Relaxed structures: MoTe2

One point defect at a time was put into MoTe2: Mo vacancy; H interstitial; O interstitial. The perfect cell has 24 atoms. Its lattice was held, and the atoms relaxed.

A neutral Mo vacancy in MoTe2 (P63/mmc), 24-atom cell, relaxed in rVV10:
{"group": "P-6m2", "cell": {"a": 7.196, "c": 14.236}, "sites": [["Mo", "1d", "1/3", "2/3", 0.5], ["Mo", "3j", 0.0121, 0.5061, 0], ["Mo", "3k", 0.3333, 0.1666, 0.5], ["Te", "2g", 0, 0, 0.3718], ["Te", "2h", "1/3", "2/3", 0.1322], ["Te", "6n", 0.3285, 0.1642, 0.125], ["Te", "6n", 0.5001, 0.0002, 0.3717]]}

A neutral H interstitial in MoTe2 (P63/mmc), 24-atom cell, relaxed in rVV10:
{"group": "P-6m2", "cell": {"a": 7.196, "c": 14.236}, "sites": [["H", "1f", "2/3", "1/3", 0.5], ["Mo", "1a", 0, 0, 0], ["Mo", "1d", "1/3", "2/3", 0.5], ["Mo", "3j", 0.5003, 0.0006, 0], ["Mo", "3k", 0.3487, 0.1743, 0.5], ["Te", "2g", 0, 0, 0.3759], ["Te", "2h", "1/3", "2/3", 0.1278], ["Te", "6n", 0.0057, 0.5029, 0.3677], ["Te", "6n", 0.3332, 0.1666, 0.1284]]}
